Relaxed structures: AgZn2InSe4

One point defect at a time was put into AgZn2InSe4: Zn vacancy (site 1 of 2); In vacancy. The perfect cell has 32 atoms. Its lattice was held, and the atoms relaxed.

AgZn2InSe4 (P1), relaxed in PBE:
32
Lattice="-7.0054 -6.2591 -0.0396 -5.7716 2.0864 -7.1985 1.2338 -8.3455 -7.1588" pbc="T T T"
Se -10.828 -10.432 -12.978
Zn -8.336 -10.431 -12.557
Se -7.86 -8.345 -11.284
Ag -5.33 -8.347 -10.705
Ag -5.33 -4.174 -10.705
Se -4.345 -10.433 -9.454
Se -11.351 -8.346 -9.494
Se -4.345 -6.26 -9.454
Zn -8.941 -8.345 -9.034
Zn -1.936 -6.259 -8.994
Zn -8.941 -4.172 -9.034
Se -8.342 -10.431 -7.668
Se -8.342 -6.259 -7.668
Se -8.342 -2.086 -7.668
Se -1.337 -8.345 -7.628
In -5.692 -10.432 -7.274
In -5.692 -6.259 -7.274
In -5.692 -2.086 -7.274
Se -5.057 -8.346 -5.78
Se -5.057 -4.173 -5.78
Se -5.057 0 -5.78
Zn -2.565 -8.345 -5.359
Zn -9.57 -6.258 -5.398
Zn -2.565 -4.172 -5.359
Se -2.089 -6.259 -4.085
Se -9.094 -4.172 -4.125
Se -2.089 -2.086 -4.085
Ag -6.564 -8.347 -3.546
Ag -6.564 -4.174 -3.546
Se -5.579 -6.26 -2.295
Zn -3.17 -2.086 -1.835
In -6.926 -6.259 -0.115

A neutral Zn vacancy (site 1 of 2) in AgZn2InSe4 (P1), 32-atom cell, spin-polarized, relaxed in PBE:
31
Lattice="-7.0054 -6.2591 -0.0396 -5.7716 2.0864 -7.1985 1.2338 -8.3455 -7.1588" pbc="T T T"
Se -10.844 -10.426 -12.993
Zn -8.308 -10.518 -12.605
Se -7.837 -8.399 -11.271
Ag -5.345 -8.031 -10.566
Ag -5.328 -4.5 -10.59
Se -4.419 -10.319 -9.475
Se -4.397 -2.203 -9.501
Se -3.993 -6.266 -9.321
Zn -8.945 -4.178 -9.083
Zn -8.93 -8.434 -9.005
Se -8.392 -10.452 -7.665
Se -8.35 -6.271 -7.738
Se -8.38 -2.077 -7.737
Se -1.372 -8.319 -7.633
In -5.677 -6.273 -7.343
In -5.739 -2.091 -7.269
In -5.808 -10.404 -7.241
Se -5.033 -8.33 -5.775
Se -5.069 -4.183 -5.789
Se -5.056 -0.021 -5.778
Zn -2.486 -8.405 -5.408
Zn -9.521 -6.2 -5.445
Zn -2.5 -4.109 -5.398
Se -9.122 -4.183 -4.158
Se -2.056 -6.258 -4.109
Se -2.089 -2.043 -4.069
Ag -6.541 -8.372 -3.515
Ag -6.615 -4.098 -3.54
Se -5.629 -6.227 -2.294
Zn -3.177 -1.989 -1.802
In -0.024 -0.022 -0.044

A neutral In vacancy in AgZn2InSe4 (P1), 32-atom cell, relaxed in PBE:
31
Lattice="-7.0054 -6.2591 -0.0396 -5.7716 2.0864 -7.1985 1.2338 -8.3455 -7.1588" pbc="T T T"
Se -10.891 -10.427 -12.947
Zn -8.334 -10.439 -12.697
Se -7.861 -8.357 -11.287
Ag -5.214 -8.272 -10.899
Ag -5.226 -3.78 -10.503
Se -4.4 -10.408 -9.545
Se -4.401 -6.152 -9.53
Zn -8.942 -8.33 -9.022
Zn -1.929 -6.254 -9.046
Zn -8.994 -4.087 -9.003
Se -4.399 -2.073 -8.779
Se -8.343 -10.451 -7.679
Se -1.386 -8.36 -7.655
Se -8.331 -6.235 -7.67
Se -8.346 -2.109 -7.678
In -5.706 -10.442 -7.3
In -12.732 -4.244 -7.267
In -5.687 -6.172 -7.21
Se -5.019 -3.962 -6.005
Se -5.047 -0.172 -5.986
Se -5.08 -8.354 -5.761
Zn -9.648 -6.248 -5.403
Zn -2.546 -8.327 -5.343
Zn -2.647 -4.196 -5.331
Se -9.043 -4.163 -4.157
Se -2.038 -2.1 -4.071
Se -2.025 -6.246 -4.043
Ag -6.409 -4.223 -3.737
Ag -6.512 -8.744 -3.348
Se -5.677 -6.384 -2.38
Zn -3.195 -2.233 -1.828
